Monoclinic BaFeRhGe9 from first principles

The starting structure is that of BaRh2Si9 (C2/c), with the Rh on one of its sites replaced by Fe, and Si replaced by Ge.

Method
VASP relaxed the atoms and the lattice in PBE, with PBE PAW potentials (Fe_pv, Ge_d, Rh_pv, Ba_sv_GW), a 520 eV cutoff, Gaussian smearing of 0.1 eV and 4×4×4 k-points along the computed cell's own vectors. The spins are collinear and spin–orbit coupling is left out, so no moment has an orbital part. An atom's moment is the part within a sphere round it, so the atoms' moments needn't add up to the cell's. In a test, such moments on V to Ni lay typically 0.2 to 0.4 μB from measured ordered moments. In a test, a search of spin orders like the one below ended with antiparallel spins for three in four known antiferromagnets, and with parallel ones for seven in eight ferromagnets.

Computing times, on virtual CPUs of a shared Intel Xeon server
Method | k-points | Work | Runs | Total CPU time
PBE (VASP) | 4×4×4 | 1 cell of 24 atoms, relaxed | 4 | 11 h
A total includes any relaxation, mostly from another method's geometry, and further runs for band edges, spin states, other properties or references, whose cells and meshes can differ.

The PBE formation energy is against the pure elements, each relaxed by the same method, and has no fitted corrections. In a test on known compounds, such values lay typically 0.05 eV per atom from measured enthalpies, and over 0.18 in one case of ten. It doesn't show whether the crystal is stable against other compounds.

Results
Property | Method and value
Net spin moment of the 24-atom cell | PBE gives 1.11 μB
Formation energy | PBE gives −0.188 eV/atom
Volume | PBE gives 19.78 Å³ per atom

In PBE the state given has parallel spins, and no gap or one of under 0.1 eV. Its spins started with sizes of 3 μB on Fe. The crystal was first relaxed from a start with parallel spins, and one other pattern of signs was then tried at that geometry. The first state is the one given. The other had no atom with a moment of 0.1 μB or more, with a net moment of 0.00 μB for this cell, and lay 6 meV per atom of Fe above it. So small a difference leaves the true order open. The relaxation kept the symmetry of the atoms and their starting spins. Any distortions of under 0.02 Å were then averaged out.

Structure
The crystal is monoclinic (C2/c). Its 24-atom cell in JSON:
{"lattice_angstrom": [[3.2519, -11.2744, 0.0031], [3.2519, 11.2744, 0.0031], [-0.0265, 0.0, 6.4729]], "species": ["Fe", "Fe", "Ge", "Ge", "Ge", "Ge", "Ge", "Ge", "Ge", "Ge", "Ge", "Ge", "Ge", "Ge", "Ge", "Ge", "Ge", "Ge", "Ge", "Ge", "Rh", "Rh", "Ba", "Ba"], "fractional": [[0.5665, 0.4335, 0.25], [0.4335, 0.5665, 0.75], [0.8448, 0.1598, 0.4733], [0.8402, 0.1552, 0.0267], [0.1552, 0.8402, 0.5267], [0.1598, 0.8448, 0.9733], [0.4363, 0.1302, 0.2476], [0.8698, 0.5637, 0.2524], [0.5637, 0.8698, 0.7524], [0.1302, 0.4363, 0.7476], [0.1831, 0.0977, 0.3878], [0.9023, 0.8169, 0.1122], [0.8169, 0.9023, 0.6122], [0.0977, 0.1831, 0.8878], [0.5757, 0.6704, 0.0968], [0.3296, 0.4243, 0.4032], [0.4243, 0.3296, 0.9032], [0.6704, 0.5757, 0.5968], [0.7487, 0.2513, 0.25], [0.2513, 0.7487, 0.75], [0.9325, 0.0675, 0.25], [0.0675, 0.9325, 0.75], [0.3124, 0.6876, 0.25], [0.6876, 0.3124, 0.75]]}

Spin moments in μB, in the same order of atoms:
PBE: 0.59 0.59 0.00 0.00 0.00 0.00 −0.01 −0.01 −0.01 −0.01 0.00 0.00 0.00 0.00 −0.01 −0.01 −0.01 −0.01 0.00 0.00 0.02 0.02 0.00 0.00